Relaxed structures: In2Sb2S3Se3

Biaxial strain was applied to In2Sb2S3Se3 in the (0001) plane. Positive strain is tensile. The atoms and the rest of the lattice relaxed, so that the only stress is the imposed one.

In2Sb2S3Se3 (R3m), -2% biaxial strain in the (0001) plane, relaxed in r2SCAN+D3(BJ):
{"group": "R3m", "cell": {"a": 3.856, "c": 56.648}, "sites": [["In", "3a", 0, 0, 0.1991], ["In", "3a", 0, 0, 0.7015], ["S", "3a", 0, 0, 0.1072], ["S", "3a", 0, 0, 0.3895], ["S", "3a", 0, 0, 0.6095], ["Sb", "3a", 0, 0, 0.3011], ["Sb", "3a", 0, 0, 0.7989], ["Se", "3a", 0, 0, 0.0025], ["Se", "3a", 0, 0, 0.5003], ["Se", "3a", 0, 0, 0.8904]]}

In2Sb2S3Se3 (R3m), -2% biaxial strain in the (0001) plane, relaxed in rVV10:
{"group": "R3m", "cell": {"a": 3.943, "c": 56.407}, "sites": [["In", "3a", 0, 0, 0.1999], ["In", "3a", 0, 0, 0.7024], ["S", "3a", 0, 0, 0.1058], ["S", "3a", 0, 0, 0.3909], ["S", "3a", 0, 0, 0.6082], ["Sb", "3a", 0, 0, 0.3003], ["Sb", "3a", 0, 0, 0.7979], ["Se", "3a", 0, 0, 0.0026], ["Se", "3a", 0, 0, 0.5002], ["Se", "3a", 0, 0, 0.8918]]}

In2Sb2S3Se3 (R3m), -2% biaxial strain in the (0001) plane, relaxed in HSE06+D3(BJ):
{"group": "R3m", "cell": {"a": 3.815, "c": 55.012}, "sites": [["In", "3a", 0, 0, 0.2981], ["In", "3a", 0, 0, 0.8003], ["S", "3a", 0, 0, 0.3917], ["S", "3a", 0, 0, 0.6094], ["S", "3a", 0, 0, 0.8938], ["Sb", "3a", 0, 0, 0.2016], ["Sb", "3a", 0, 0, 0.6995], ["Se", "3a", 0, 0, 0.1083], ["Se", "3a", 0, 0, 0.4997], ["Se", "3a", 0, 0, 0.9977]]}

In2Sb2S3Se3 (R3m), -1% biaxial strain in the (0001) plane, relaxed in r2SCAN+D3(BJ):
{"group": "R3m", "cell": {"a": 3.895, "c": 56.111}, "sites": [["In", "3a", 0, 0, 0.1992], ["In", "3a", 0, 0, 0.7016], ["S", "3a", 0, 0, 0.1073], ["S", "3a", 0, 0, 0.3895], ["S", "3a", 0, 0, 0.6096], ["Sb", "3a", 0, 0, 0.3011], ["Sb", "3a", 0, 0, 0.7988], ["Se", "3a", 0, 0, 0.0025], ["Se", "3a", 0, 0, 0.5002], ["Se", "3a", 0, 0, 0.8903]]}

In2Sb2S3Se3 (R3m), -1% biaxial strain in the (0001) plane, relaxed in rVV10:
{"group": "R3m", "cell": {"a": 3.984, "c": 55.815}, "sites": [["In", "3a", 0, 0, 0.2001], ["In", "3a", 0, 0, 0.7026], ["S", "3a", 0, 0, 0.1058], ["S", "3a", 0, 0, 0.3909], ["S", "3a", 0, 0, 0.6083], ["Sb", "3a", 0, 0, 0.3003], ["Sb", "3a", 0, 0, 0.7977], ["Se", "3a", 0, 0, 0.0025], ["Se", "3a", 0, 0, 0.5001], ["Se", "3a", 0, 0, 0.8918]]}

In2Sb2S3Se3 (R3m), -1% biaxial strain in the (0001) plane, relaxed in HSE06+D3(BJ):
{"group": "R3m", "cell": {"a": 3.854, "c": 54.48}, "sites": [["In", "3a", 0, 0, 0.298], ["In", "3a", 0, 0, 0.8002], ["S", "3a", 0, 0, 0.3915], ["S", "3a", 0, 0, 0.6095], ["S", "3a", 0, 0, 0.8937], ["Sb", "3a", 0, 0, 0.2017], ["Sb", "3a", 0, 0, 0.6995], ["Se", "3a", 0, 0, 0.1084], ["Se", "3a", 0, 0, 0.4998], ["Se", "3a", 0, 0, 0.9977]]}

In2Sb2S3Se3 (R3m), +1% biaxial strain in the (0001) plane, relaxed in r2SCAN+D3(BJ):
{"group": "R3m", "cell": {"a": 3.974, "c": 54.99}, "sites": [["In", "3a", 0, 0, 0.2982], ["In", "3a", 0, 0, 0.8006], ["S", "3a", 0, 0, 0.3902], ["S", "3a", 0, 0, 0.6106], ["S", "3a", 0, 0, 0.8927], ["Sb", "3a", 0, 0, 0.2014], ["Sb", "3a", 0, 0, 0.699], ["Se", "3a", 0, 0, 0.1098], ["Se", "3a", 0, 0, 0.5], ["Se", "3a", 0, 0, 0.9976]]}

In2Sb2S3Se3 (R3m), +1% biaxial strain in the (0001) plane, relaxed in rVV10:
{"group": "R3m", "cell": {"a": 4.064, "c": 54.6}, "sites": [["In", "3a", 0, 0, 0.2971], ["In", "3a", 0, 0, 0.7997], ["S", "3a", 0, 0, 0.3917], ["S", "3a", 0, 0, 0.609], ["S", "3a", 0, 0, 0.8943], ["Sb", "3a", 0, 0, 0.2025], ["Sb", "3a", 0, 0, 0.6999], ["Se", "3a", 0, 0, 0.1081], ["Se", "3a", 0, 0, 0.5001], ["Se", "3a", 0, 0, 0.9976]]}

In2Sb2S3Se3 (R3m), +1% biaxial strain in the (0001) plane, relaxed in HSE06+D3(BJ):
{"group": "R3m", "cell": {"a": 3.932, "c": 53.383}, "sites": [["In", "3a", 0, 0, 0.2977], ["In", "3a", 0, 0, 0.8], ["S", "3a", 0, 0, 0.3913], ["S", "3a", 0, 0, 0.6097], ["S", "3a", 0, 0, 0.8935], ["Sb", "3a", 0, 0, 0.2019], ["Sb", "3a", 0, 0, 0.6996], ["Se", "3a", 0, 0, 0.1085], ["Se", "3a", 0, 0, 0.4999], ["Se", "3a", 0, 0, 0.9978]]}

In2Sb2S3Se3 (R3m), +2% biaxial strain in the (0001) plane, relaxed in r2SCAN+D3(BJ):
{"group": "R3m", "cell": {"a": 4.013, "c": 54.41}, "sites": [["In", "3a", 0, 0, 0.1995], ["In", "3a", 0, 0, 0.702], ["S", "3a", 0, 0, 0.1074], ["S", "3a", 0, 0, 0.3893], ["S", "3a", 0, 0, 0.61], ["Sb", "3a", 0, 0, 0.301], ["Sb", "3a", 0, 0, 0.7984], ["Se", "3a", 0, 0, 0.0024], ["Se", "3a", 0, 0, 0.4999], ["Se", "3a", 0, 0, 0.8902]]}

In2Sb2S3Se3 (R3m), +2% biaxial strain in the (0001) plane, relaxed in rVV10:
{"group": "R3m", "cell": {"a": 4.104, "c": 53.958}, "sites": [["In", "3a", 0, 0, 0.2005], ["In", "3a", 0, 0, 0.7031], ["S", "3a", 0, 0, 0.1057], ["S", "3a", 0, 0, 0.391], ["S", "3a", 0, 0, 0.6083], ["Sb", "3a", 0, 0, 0.3], ["Sb", "3a", 0, 0, 0.7973], ["Se", "3a", 0, 0, 0.0024], ["Se", "3a", 0, 0, 0.4998], ["Se", "3a", 0, 0, 0.8919]]}

In2Sb2S3Se3 (R3m), +2% biaxial strain in the (0001) plane, relaxed in HSE06+D3(BJ):
{"group": "R3m", "cell": {"a": 3.971, "c": 52.796}, "sites": [["In", "3a", 0, 0, 0.2976], ["In", "3a", 0, 0, 0.7999], ["S", "3a", 0, 0, 0.3912], ["S", "3a", 0, 0, 0.6098], ["S", "3a", 0, 0, 0.8935], ["Sb", "3a", 0, 0, 0.202], ["Sb", "3a", 0, 0, 0.6997], ["Se", "3a", 0, 0, 0.1085], ["Se", "3a", 0, 0, 0.5], ["Se", "3a", 0, 0, 0.9978]]}

In2Sb2S3Se3 (R3m), +2% biaxial strain in the (0001) plane, other dimensions held, relaxed in r2SCAN+D3(BJ):
{"group": "R3m", "cell": {"a": 4.013, "c": 55.559}, "sites": [["In", "3a", 0, 0, 0.199], ["In", "3a", 0, 0, 0.7014], ["S", "3a", 0, 0, 0.1083], ["S", "3a", 0, 0, 0.3884], ["S", "3a", 0, 0, 0.6108], ["Sb", "3a", 0, 0, 0.3015], ["Sb", "3a", 0, 0, 0.799], ["Se", "3a", 0, 0, 0.0023], ["Se", "3a", 0, 0, 0.4999], ["Se", "3a", 0, 0, 0.8893]]}

In2Sb2S3Se3 (R3m), +2% biaxial strain in the (0001) plane, other dimensions held, relaxed in rVV10:
{"group": "R3m", "cell": {"a": 4.104, "c": 55.213}, "sites": [["In", "3a", 0, 0, 0.2], ["In", "3a", 0, 0, 0.7026], ["S", "3a", 0, 0, 0.1066], ["S", "3a", 0, 0, 0.3901], ["S", "3a", 0, 0, 0.6092], ["Sb", "3a", 0, 0, 0.3004], ["Sb", "3a", 0, 0, 0.7978], ["Se", "3a", 0, 0, 0.0023], ["Se", "3a", 0, 0, 0.4998], ["Se", "3a", 0, 0, 0.891]]}

In2Sb2S3Se3 (R3m), +2% biaxial strain in the (0001) plane, other dimensions held, relaxed in HSE06+D3(BJ):
{"group": "R3m", "cell": {"a": 3.971, "c": 53.938}, "sites": [["In", "3a", 0, 0, 0.2981], ["In", "3a", 0, 0, 0.8003], ["S", "3a", 0, 0, 0.3904], ["S", "3a", 0, 0, 0.6106], ["S", "3a", 0, 0, 0.8926], ["Sb", "3a", 0, 0, 0.2014], ["Sb", "3a", 0, 0, 0.6993], ["Se", "3a", 0, 0, 0.1094], ["Se", "3a", 0, 0, 0.5], ["Se", "3a", 0, 0, 0.9979]]}
